Relaxed structures: TaPd

In TaPd, one Pd atom in 16 was replaced by Li or In. All runs used one cell of 32 atoms, in which the atoms and the lattice relaxed.

TaPd (P4/nmm), relaxed in optPBE-vdW (VASP):
{"group": "P4/nmm", "origin": 2, "cell": {"a": 3.32, "c": 6.105}, "sites": [["Pd", "2c", 0.25, 0.25, 0.6313], ["Ta", "2c", 0.25, 0.25, 0.143]]}

Li substituting for Pd in TaPd (P4/nmm), 1 in 16, relaxed in r2SCAN (our DFT code):
{"group": "I4mm", "cell": {"a": 9.276, "c": 12.148}, "sites": [["Li", "2a", 0, 0, 0.1754], ["Pd", "2a", 0, 0, 0.6907], ["Pd", "4b", 0, 0.5, 0.1874], ["Pd", "8c", 0.2483, 0.2483, 0.1918], ["Pd", "8d", 0, 0.2405, 0.0625], ["Pd", "8d", 0, 0.2485, 0.5598], ["Ta", "2a", 0, 0, 0.4423], ["Ta", "2a", 0, 0, 0.9395], ["Ta", "4b", 0, 0.5, 0.4491], ["Ta", "8c", 0.249, 0.249, 0.9493], ["Ta", "8d", 0, 0.2509, 0.3043], ["Ta", "8d", 0, 0.2511, 0.8021]]}

Li substituting for Pd in TaPd (P4/nmm), 1 in 16, relaxed in PBEsol (our DFT code):
{"group": "I4mm", "cell": {"a": 9.249, "c": 12.014}, "sites": [["Li", "2a", 0, 0, 0.1761], ["Pd", "2a", 0, 0, 0.6905], ["Pd", "4b", 0, 0.5, 0.1869], ["Pd", "8c", 0.2485, 0.2485, 0.1913], ["Pd", "8d", 0, 0.2403, 0.0628], ["Pd", "8d", 0, 0.2482, 0.5603], ["Ta", "2a", 0, 0, 0.4425], ["Ta", "2a", 0, 0, 0.9392], ["Ta", "4b", 0, 0.5, 0.4493], ["Ta", "8c", 0.249, 0.249, 0.949], ["Ta", "8d", 0, 0.2509, 0.3043], ["Ta", "8d", 0, 0.2512, 0.8021]]}

Li substituting for Pd in TaPd (P4/nmm), 1 in 16, relaxed in optPBE-vdW (VASP):
{"group": "I4mm", "cell": {"a": 9.369, "c": 12.221}, "sites": [["Li", "2a", 0, 0, 0.1761], ["Pd", "2a", 0, 0, 0.6914], ["Pd", "4b", 0, 0.5, 0.1873], ["Pd", "8c", 0.2484, 0.2484, 0.1921], ["Pd", "8d", 0, 0.24, 0.0625], ["Pd", "8d", 0, 0.2481, 0.5594], ["Ta", "2a", 0, 0, 0.4405], ["Ta", "2a", 0, 0, 0.9386], ["Ta", "4b", 0, 0.5, 0.4484], ["Ta", "8c", 0.2488, 0.2488, 0.9485], ["Ta", "8d", 0, 0.2509, 0.305], ["Ta", "8d", 0, 0.2514, 0.803]]}

Li substituting for Pd in TaPd (P4/nmm), 1 in 16, relaxed in r2SCAN+SOC (our DFT code):
{"group": "I4mm", "cell": {"a": 9.27, "c": 12.156}, "sites": [["Li", "2a", 0, 0, 0.1755], ["Pd", "2a", 0, 0, 0.6909], ["Pd", "4b", 0, 0.5, 0.1875], ["Pd", "8c", 0.2483, 0.2483, 0.1918], ["Pd", "8d", 0, 0.2406, 0.0624], ["Pd", "8d", 0, 0.2484, 0.5598], ["Ta", "2a", 0, 0, 0.4425], ["Ta", "2a", 0, 0, 0.9396], ["Ta", "4b", 0, 0.5, 0.4492], ["Ta", "8c", 0.249, 0.249, 0.9493], ["Ta", "8d", 0, 0.251, 0.3042], ["Ta", "8d", 0, 0.2511, 0.8021]]}

Li substituting for Pd in TaPd (P4/nmm), 1 in 16, relaxed in HSE06 (our DFT code):
{"group": "I4mm", "cell": {"a": 9.257, "c": 12.167}, "sites": [["Li", "2a", 0, 0, 0.1747], ["Pd", "2a", 0, 0, 0.6906], ["Pd", "4b", 0, 0.5, 0.1875], ["Pd", "8c", 0.2486, 0.2486, 0.1917], ["Pd", "8d", 0, 0.2406, 0.0627], ["Pd", "8d", 0, 0.2487, 0.5598], ["Ta", "2a", 0, 0, 0.443], ["Ta", "2a", 0, 0, 0.94], ["Ta", "4b", 0, 0.5, 0.4493], ["Ta", "8c", 0.249, 0.249, 0.9497], ["Ta", "8d", 0, 0.251, 0.8017], ["Ta", "8d", 0, 0.2511, 0.3038]]}

In substituting for Pd in TaPd (P4/nmm), 1 in 16, relaxed in r2SCAN (our DFT code):
{"group": "I4mm", "cell": {"a": 9.333, "c": 12.177}, "sites": [["In", "2a", 0, 0, 0.1825], ["Pd", "2a", 0, 0, 0.69], ["Pd", "4b", 0, 0.5, 0.1871], ["Pd", "8c", 0.2499, 0.2499, 0.6912], ["Pd", "8d", 0, 0.247, 0.0602], ["Pd", "8d", 0, 0.2475, 0.5594], ["Ta", "2a", 0, 0, 0.4432], ["Ta", "2a", 0, 0, 0.9371], ["Ta", "4b", 0, 0.5, 0.4503], ["Ta", "8c", 0.2495, 0.2495, 0.9486], ["Ta", "8d", 0, 0.2504, 0.801], ["Ta", "8d", 0, 0.2598, 0.3076]]}

In substituting for Pd in TaPd (P4/nmm), 1 in 16, relaxed in PBEsol (our DFT code):
{"group": "I4mm", "cell": {"a": 9.31, "c": 12.029}, "sites": [["In", "2a", 0, 0, 0.1829], ["Pd", "2a", 0, 0, 0.6896], ["Pd", "4b", 0, 0.5, 0.1866], ["Pd", "8c", 0.2498, 0.2498, 0.6907], ["Pd", "8d", 0, 0.247, 0.0607], ["Pd", "8d", 0, 0.2474, 0.5599], ["Ta", "2a", 0, 0, 0.4435], ["Ta", "2a", 0, 0, 0.9368], ["Ta", "4b", 0, 0.5, 0.4504], ["Ta", "8c", 0.2494, 0.2494, 0.9484], ["Ta", "8d", 0, 0.2506, 0.8011], ["Ta", "8d", 0, 0.2596, 0.3076]]}

In substituting for Pd in TaPd (P4/nmm), 1 in 16, relaxed in optPBE-vdW (VASP):
{"group": "I4mm", "cell": {"a": 9.434, "c": 12.238}, "sites": [["In", "2a", 0, 0, 0.1836], ["Pd", "2a", 0, 0, 0.6905], ["Pd", "4b", 0, 0.5, 0.1871], ["Pd", "8c", 0.2498, 0.2498, 0.6914], ["Pd", "8d", 0, 0.2471, 0.5591], ["Pd", "8d", 0, 0.2471, 0.0598], ["Ta", "2a", 0, 0, 0.4422], ["Ta", "2a", 0, 0, 0.9362], ["Ta", "4b", 0, 0.5, 0.4495], ["Ta", "8c", 0.2493, 0.2493, 0.9476], ["Ta", "8d", 0, 0.2506, 0.8019], ["Ta", "8d", 0, 0.2604, 0.3088]]}

In substituting for Pd in TaPd (P4/nmm), 1 in 16, relaxed in r2SCAN+SOC (our DFT code):
{"group": "I4mm", "cell": {"a": 9.326, "c": 12.187}, "sites": [["In", "2a", 0, 0, 0.1821], ["Pd", "2a", 0, 0, 0.6903], ["Pd", "4b", 0, 0.5, 0.1872], ["Pd", "8c", 0.2499, 0.2499, 0.1913], ["Pd", "8d", 0, 0.247, 0.0601], ["Pd", "8d", 0, 0.2474, 0.5595], ["Ta", "2a", 0, 0, 0.4432], ["Ta", "2a", 0, 0, 0.9369], ["Ta", "4b", 0, 0.5, 0.4504], ["Ta", "8c", 0.2495, 0.2495, 0.9486], ["Ta", "8d", 0, 0.2506, 0.801], ["Ta", "8d", 0, 0.2595, 0.3075]]}

In substituting for Pd in TaPd (P4/nmm), 1 in 16, relaxed in HSE06 (our DFT code):
{"group": "I4mm", "cell": {"a": 9.309, "c": 12.209}, "sites": [["In", "2a", 0, 0, 0.1813], ["Pd", "2a", 0, 0, 0.69], ["Pd", "4b", 0, 0.5, 0.1872], ["Pd", "8c", 0.2499, 0.2499, 0.1912], ["Pd", "8d", 0, 0.2468, 0.0604], ["Pd", "8d", 0, 0.2478, 0.5596], ["Ta", "2a", 0, 0, 0.4435], ["Ta", "2a", 0, 0, 0.9368], ["Ta", "4b", 0, 0.5, 0.4508], ["Ta", "8c", 0.2496, 0.2496, 0.9493], ["Ta", "8d", 0, 0.2504, 0.8006], ["Ta", "8d", 0, 0.2595, 0.307]]}
